CaPdTe (P-6m2)

CaPdTe was derived from SrPdTe (P-6m2) by replacing Sr by Ca.

Structure relaxed by PBEsol in our DFT code. Relaxed separately: the machine-learned potential PET-MAD-S 1.6.

Computing times, on virtual CPUs of a shared AMD EPYC server
Method | k-points | One run
PBEsol (our DFT code) | 10×10×9 | 25 s on 1 CPU
r2SCAN (our DFT code) | 10×10×9 | 47 s on 1 CPU
HSE06 (our DFT code) | 8×8×7 | 66 s on 2 CPUs
RPA@r2SCAN (VASP) | n/a | not given
PET-MAD-S 1.6 | n/a | under 1 s on 1 CPU
One run is the wall time to compute the 3-atom cell from scratch, at fixed geometry with those k-points, plus any analysis of its bands, orbitals and charges, which differs between methods. The RPA's time for a cell covers about twenty starts of its program, on the primitive cell and several k-meshes, which count as one run.

The plasma energy is the unscreened one, from the bands' slopes on the Fermi surface, which was sampled on a fine grid of its own, and not on the k-mesh. It is not the plasmon's energy, which is shifted by transitions between bands. Among metals that have been measured, Drude fits to optical data mostly come within 10% of such values for simple and noble metals. They are up to about 40% lower for transition metals and their compounds, and lower still for strongly correlated ones. The mean over directions is a root mean square. The resistivity is only the part that phonons cause in a perfect, ordered crystal, by the Boltzmann equation with harmonic phonons and no thermal expansion. ABINIT's is scaled to our DFT code's PBEsol plasma energy. In tests, half of 74 compounds measured 1.1 to 2 times r2SCAN's value, or 1.2 to 2.1 times PBEsol's, in part from their defects. A quarter measured more, carbides often several times as much, and a few about a third less than was computed. The mean over directions is the inverse of the mean conductivity, and is near a polycrystal's value.

Property | PBEsol | PET-MAD-S 1.6
Formation energy (eV/atom) | −1.066 | −1.211
Volume per atom (Å³) | 23.74 | 24.61
Resistivity from phonons at 300 K (mean over directions), in μΩ cm | 75.0 | n/a
Drude plasma energy (mean over directions), in eV | 2.36 | n/a

It has no band gap in PBEsol. It has none in HSE06 either.

At 0 K, PBEsol finds no imaginary vibration in a supercell of 81 atoms. The RPA's numerical error is about 5 meV per atom in a crystal with a clear gap and 15 in one without, or at times three times that, so it doesn't resolve smaller differences. In RPA@r2SCAN (VASP), at the PBEsol geometry and so with some strain energy, this crystal's formation energy from the elements is −1.129 eV/atom.

The crystal is hexagonal (P-6m2). Its primitive cell in extended XYZ format, in Å:
3
Lattice="4.5011 0 0 -2.2506 3.8981 0 0 0 4.0598" pbc="T T T"
Ca 0 0 0
Pd 0 2.599 2.03
Te 2.251 1.299 2.03